Relaxed structures: SnSTe

One point defect at a time was put into SnSTe: S vacancy; Te vacancy; O interstitial. The perfect cell has 36 atoms. Its lattice was held, and the atoms relaxed.

SnSTe (C2), relaxed in HSE06:
{"group": "C2", "cell": {"a": 12.15, "b": 6.724, "c": 6.104, "beta": 120.16}, "sites": [["S", "2a", 0, 0.4575, 0], ["S", "2b", 0, 0.0428, 0.5], ["Sn", "4c", 0.1209, 0.2501, 0.3708], ["Te", "4c", 0.2497, 0.9997, 0.2233]]}

SnSTe (C2), relaxed in PBEsol (doubtful: it relaxed to a cell whose proportions differ from the given one's by over 8%):
{"group": "C2", "cell": {"a": 12.136, "b": 6.34, "c": 5.839, "beta": 118.76}, "sites": [["S", "2a", 0, 0.481, 0], ["S", "2b", 0, 0.0188, 0.5], ["Sn", "4c", 0.1209, 0.25, 0.3709], ["Te", "4c", 0.2499, 0.5001, 0.8047]]}

SnSTe (started in C2), relaxed in r2SCAN:
{"group": "I2_12_12_1", "cell": {"a": 6.071, "b": 6.623, "c": 10.534}, "sites": [["S", "4b", 0.25, 0.0357, 0.5], ["Sn", "4c", 0, 0.25, 0.3795], ["Te", "4a", 0.2168, 0.5, 0.75]]}

A neutral S vacancy in SnSTe (C2), 36-atom cell, relaxed in HSE06:
35
Lattice="-3.052 10.0867 -5.2529 -3.052 -10.0867 -5.2529 -12.2081 0 0" pbc="T T T"
Sn -9.132 -1.647 -9.257
Sn -15.282 -1.745 -9.197
Te -13.942 3.235 -8.288
Te -13.473 -3.355 -7.917
Te -10.813 0.083 -7.945
Te -7.495 -3.325 -7.833
Te -7.432 3.493 -7.82
Te -4.788 -0.204 -7.699
Sn -9.129 1.736 -6.56
Sn -9.205 -4.988 -6.478
Sn -15.356 1.668 -6.533
Sn -14.869 -5.054 -6.236
S -7.63 -6.383 -5.253
S -4.467 -3.674 -5.305
S -7.63 0.344 -5.253
S -13.734 0.39 -5.253
S -10.662 3.111 -5.274
S -13.734 6.956 -5.253
S -7.63 7.051 -5.253
S -4.531 9.785 -5.301
S -10.793 -3.674 -5.201
S -4.598 3.111 -5.232
S -10.729 9.785 -5.205
Sn -12.599 -5.054 -4.269
Sn -6.055 -4.988 -4.028
Sn -12.112 1.668 -3.973
Sn -6.131 1.736 -3.945
Te -10.472 -0.204 -2.807
Te -7.765 -3.325 -2.673
Te -7.828 3.493 -2.686
Te -1.787 -3.355 -2.589
Te -4.448 0.083 -2.561
Te -1.318 3.235 -2.218
Sn -12.186 -1.745 -1.309
Sn -6.128 -1.647 -1.249

A neutral S vacancy in SnSTe (C2), 36-atom cell, relaxed in PBEsol (doubtful: it relaxed to a cell whose proportions differ from the given one's by over 8%):
35
Lattice="-2.9193 9.5098 -5.3194 -2.9193 -9.5098 -5.3194 -11.6773 0 0" pbc="T T T"
S -13.17 -0.167 -10.535
Sn -8.73 -1.571 -9.389
Sn -14.644 -1.671 -9.29
Te -13.144 3.047 -8.33
Te -10.491 0.136 -8.117
Te -12.739 -3.093 -7.902
Te -6.997 -3.126 -7.914
Te -6.917 3.446 -7.766
Te -4.764 -0.255 -7.74
Sn -8.703 1.637 -6.667
Sn -8.796 -4.731 -6.576
Sn -14.693 1.553 -6.609
Sn -14.235 -4.818 -6.321
S -4.316 -3.348 -5.406
S -7.298 -6.208 -5.319
S -13.137 0.195 -5.319
S -7.298 0.16 -5.319
S -10.182 3.062 -5.336
S -4.415 3.062 -5.303
S -13.137 6.38 -5.319
S -7.298 6.473 -5.319
S -10.28 -3.348 -5.233
Sn -12.039 -4.818 -4.318
Sn -5.801 -4.731 -4.063
Sn -11.581 1.553 -4.03
Sn -5.893 1.637 -3.972
Te -9.832 -0.255 -2.899
Te -7.679 3.446 -2.873
Te -7.6 -3.126 -2.725
Te -1.858 -3.093 -2.737
Te -4.105 0.136 -2.522
Te -1.453 3.047 -2.309
Sn -11.63 -1.671 -1.349
Sn -5.867 -1.571 -1.25
S -1.427 -0.167 -0.104

A neutral S vacancy in SnSTe (C2), 36-atom cell, relaxed in r2SCAN:
35
Lattice="-3.0355 9.935 -5.267 -3.0355 -9.935 -5.267 -12.142 0 0" pbc="T T T"
Sn -9.085 -1.644 -9.283
Sn -15.206 -1.71 -9.226
Te -13.788 3.236 -8.23
Te -10.796 0.065 -7.965
Te -13.377 -3.282 -7.917
Te -7.409 -3.296 -7.857
Te -4.808 -0.15 -7.764
Te -7.344 3.432 -7.847
Sn -9.079 1.7 -6.585
Sn -9.152 -4.926 -6.49
Sn -15.262 1.647 -6.533
Sn -14.805 -4.991 -6.259
S -7.589 -6.352 -5.267
S -4.457 -3.579 -5.326
S -13.66 0.317 -5.267
S -7.589 0.292 -5.267
S -10.623 3.104 -5.325
S -13.66 6.81 -5.267
S -7.589 6.876 -5.267
S -4.515 9.672 -5.308
S -10.721 -3.579 -5.207
S -4.554 3.104 -5.209
S -10.663 9.672 -5.226
Sn -12.515 -4.991 -4.275
Sn -6.026 -4.926 -4.044
Sn -12.058 1.647 -4.001
Sn -6.099 1.7 -3.949
Te -10.37 -0.15 -2.77
Te -7.769 -3.296 -2.677
Te -7.834 3.432 -2.687
Te -1.801 -3.282 -2.617
Te -4.381 0.065 -2.569
Te -1.389 3.236 -2.304
Sn -12.114 -1.71 -1.308
Sn -6.092 -1.644 -1.251

A neutral Te vacancy in SnSTe (C2), 36-atom cell, relaxed in HSE06:
35
Lattice="-3.052 10.0867 -5.2529 -3.052 -10.0867 -5.2529 -12.2081 0 0" pbc="T T T"
Sn -9.185 -1.659 -9.245
Sn -15.105 -1.182 -8.816
Te -13.527 3.094 -8.089
Te -7.47 -3.304 -7.872
Te -10.879 0.043 -7.93
Te -7.504 3.41 -7.855
Te -13.569 -3.192 -7.693
Sn -15.103 1.156 -6.902
Sn -9.133 -5.082 -6.597
Sn -15.291 -4.968 -6.5
Sn -9.175 1.668 -6.541
S -4.65 2.516 -5.901
S -7.599 -6.439 -5.3
S -10.656 -3.741 -5.258
S -7.772 0.158 -5.272
S -10.699 3.061 -5.265
S -4.725 9.899 -5.305
S -13.781 -6.387 -5.225
S -4.625 -3.613 -5.206
S -13.675 0.132 -5.207
S -7.674 7.024 -5.239
S -10.615 9.961 -5.232
S -13.785 7.554 -4.611
Sn -6.059 1.486 -4.194
Sn -6.171 -5.013 -3.955
Sn -12.24 1.684 -4.002
Sn -12.157 -5.116 -3.939
Te -7.638 3.376 -2.928
Te -4.417 -0.111 -2.705
Te -1.688 3.428 -2.671
Te -7.872 -3.302 -2.621
Te -10.508 0.119 -2.533
Te -1.46 -3.474 -2.308
Sn -6.159 -1.663 -1.233
Sn -12.139 -1.521 -1.076

A neutral Te vacancy in SnSTe (C2), 36-atom cell, relaxed in PBEsol:
35
Lattice="-2.9193 9.5098 -5.3194 -2.9193 -9.5098 -5.3194 -11.6773 0 0" pbc="T T T"
Sn -8.918 -1.63 -9.466
Sn -14.364 -1.131 -8.84
Te -10.649 0.297 -8.458
Te -7.103 -3.187 -8.091
Te -7.097 3.332 -7.889
Te -12.716 -2.995 -7.592
Te -12.685 3.286 -7.576
Sn -8.798 -4.923 -6.79
Sn -14.302 1.128 -6.848
Sn -8.799 1.469 -6.774
Sn -14.524 -4.762 -6.477
S -4.528 2.446 -6.004
S -7.248 -6.303 -5.519
S -7.503 -0.13 -5.495
S -7.438 6.403 -5.455
S -10.207 2.906 -5.356
S -10.095 -3.478 -5.293
S -10.172 9.478 -5.306
S -13.045 -6.239 -5.185
S -4.374 -3.331 -5.235
S -13.062 -0.069 -5.1
S -13.199 7.004 -4.525
Sn -5.936 1.333 -4.333
Sn -6.006 -4.765 -4.084
Sn -11.557 -4.839 -3.868
Sn -11.614 1.503 -3.935
Te -7.621 3.256 -3.185
Te -7.801 -2.875 -3.061
Te -4.169 0.089 -2.635
Te -1.679 3.133 -2.562
Te -1.505 -3.095 -2.483
Te -9.753 0.305 -2.241
Sn -5.966 -1.614 -1.384
Sn -11.533 -1.418 -1.02
S -1.703 -0.093 -0.135

A neutral Te vacancy in SnSTe (C2), 36-atom cell, relaxed in r2SCAN:
35
Lattice="-3.0355 9.935 -5.267 -3.0355 -9.935 -5.267 -12.142 0 0" pbc="T T T"
Sn -9.123 -1.634 -9.267
Sn -15.042 -1.179 -8.864
Te -13.434 3.1 -8.05
Te -7.389 -3.287 -7.913
Te -10.845 0.038 -7.939
Te -7.422 3.387 -7.858
Te -13.471 -3.199 -7.784
Sn -15.041 1.152 -6.905
Sn -9.092 -5.004 -6.596
Sn -9.115 1.649 -6.552
Sn -15.217 -4.92 -6.528
S -4.6 2.558 -5.85
S -7.552 -6.383 -5.311
S -13.684 -6.347 -5.267
S -10.591 -3.624 -5.255
S -7.703 0.117 -5.303
S -10.643 3.056 -5.276
S -7.626 6.883 -5.255
S -4.67 9.802 -5.287
S -4.578 -3.521 -5.221
S -13.6 0.077 -5.24
S -10.559 9.858 -5.239
S -13.685 7.361 -4.699
Sn -6.035 1.482 -4.184
Sn -12.108 -5.022 -3.96
Sn -6.137 -4.928 -3.969
Sn -12.181 1.646 -4.024
Te -7.665 3.321 -2.892
Te -4.359 -0.087 -2.688
Te -1.739 3.326 -2.656
Te -7.873 -3.235 -2.64
Te -10.417 0.1 -2.561
Te -1.535 -3.404 -2.352
Sn -6.13 -1.633 -1.23
Sn -12.087 -1.506 -1.097

A neutral O interstitial in SnSTe (C2), 36-atom cell, relaxed in HSE06:
37
Lattice="-3.052 10.0867 -5.2529 -3.052 -10.0867 -5.2529 -12.2081 0 0" pbc="T T T"
S -7.621 -0.065 -10.196
Sn -15.247 -1.586 -9.361
Sn -9.146 -1.559 -9.065
Te -16.884 0.245 -8.138
Te -7.378 -3.365 -7.991
Te -13.605 -3.313 -7.995
Te -7.483 3.364 -7.841
Te -10.94 -0.014 -7.719
Te -13.639 3.751 -7.727
Sn -9.02 -5.116 -6.685
Sn -15.254 -5.023 -6.612
Sn -15.267 1.836 -6.616
Sn -9.207 1.718 -6.481
S -13.715 -6.507 -5.453
S -10.559 -3.676 -5.522
S -13.788 0.383 -5.375
S -10.564 9.812 -5.364
S -7.551 -6.484 -5.324
S -7.721 0.254 -5.26
S -4.673 3.081 -5.31
S -13.791 7.146 -5.316
S -7.435 7.094 -5.267
S -4.507 -3.662 -5.238
S -10.728 3.12 -5.212
Sn -12.125 -5.078 -4.348
Sn -6.075 -5.069 -4.032
Sn -6.073 1.562 -4.039
Sn -12.265 1.69 -4.002
O -13.201 -3.52 -3.825
Te -4.326 -0.26 -2.959
Te -10.75 -0.215 -2.755
Te -7.743 -3.433 -2.594
Te -7.707 3.248 -2.638
Te -1.73 3.35 -2.615
Te -2.139 -3.294 -2.245
Sn -6.004 -1.714 -1.342
Sn -12.486 -1.575 -1.119

A neutral O interstitial in SnSTe (C2), 36-atom cell, relaxed in PBEsol (doubtful: it relaxed to a cell whose proportions differ from the given one's by over 8%):
37
Lattice="-2.9193 9.5098 -5.3194 -2.9193 -9.5098 -5.3194 -11.6773 0 0" pbc="T T T"
S -7.315 0.114 -10.335
Sn -14.533 -1.432 -9.474
Sn -8.685 -1.495 -9.131
Te -6.862 -3.414 -8.34
Te -4.622 0.34 -8.327
Te -12.86 -3.243 -8.227
Te -7.038 3.266 -7.823
Te -10.631 -0.199 -7.682
Te -12.883 3.672 -7.725
Sn -8.623 -4.861 -6.806
Sn -14.596 -4.75 -6.678
Sn -14.637 1.797 -6.714
Sn -8.89 1.636 -6.569
S -9.975 -3.285 -5.572
S -13.228 0.235 -5.481
S -7.178 -6.26 -5.41
S -13.08 -6.212 -5.443
S -4.578 3.059 -5.407
S -7.039 6.56 -5.359
S -13.175 6.659 -5.37
S -4.27 -3.281 -5.296
S -7.52 0.118 -5.263
S -10.382 3.122 -5.327
Sn -11.527 -4.695 -4.36
Sn -5.808 -4.745 -4.095
Sn -5.834 1.448 -4.063
Sn -11.759 1.581 -4.05
O -12.672 -3.146 -3.882
Te -3.933 -0.37 -3.139
Te -10.127 -0.333 -2.929
Te -7.559 -3.179 -2.651
Te -7.572 2.957 -2.551
Te -1.813 2.917 -2.372
Te -2.184 -3.146 -2.264
Sn -5.695 -1.583 -1.373
Sn -11.94 -1.427 -1.151
S -7.146 -0.068 -0.151

A neutral O interstitial in SnSTe (C2), 36-atom cell, relaxed in r2SCAN:
37
Lattice="-3.0355 9.935 -5.267 -3.0355 -9.935 -5.267 -12.142 0 0" pbc="T T T"
S -7.583 -0.026 -10.259
Sn -15.152 -1.56 -9.376
Sn -9.088 -1.533 -9.099
Te -4.694 0.229 -8.136
Te -13.477 -3.272 -8.012
Te -7.29 -3.319 -8.017
Te -10.914 0.004 -7.77
Te -7.406 3.344 -7.847
Te -13.534 3.701 -7.738
Sn -8.97 -5.043 -6.706
Sn -15.166 -4.949 -6.621
Sn -15.197 1.81 -6.614
Sn -9.16 1.702 -6.501
S -10.481 -3.572 -5.527
S -13.655 -6.451 -5.431
S -13.722 0.327 -5.382
S -10.504 9.715 -5.374
S -7.516 -6.434 -5.338
S -4.482 -3.557 -5.261
S -7.692 0.21 -5.276
S -4.661 3.08 -5.306
S -7.396 6.934 -5.269
S -13.695 6.992 -5.325
S -10.683 3.118 -5.23
Sn -12.048 -4.996 -4.363
Sn -6.048 -4.984 -4.054
Sn -6.056 1.537 -4.036
Sn -12.195 1.651 -4.015
O -13.149 -3.427 -3.877
Te -4.262 -0.257 -2.959
Te -10.642 -0.253 -2.792
Te -7.727 3.222 -2.657
Te -7.744 -3.367 -2.611
Te -1.75 3.277 -2.602
Te -2.151 -3.274 -2.268
Sn -5.968 -1.686 -1.335
Sn -12.404 -1.569 -1.13
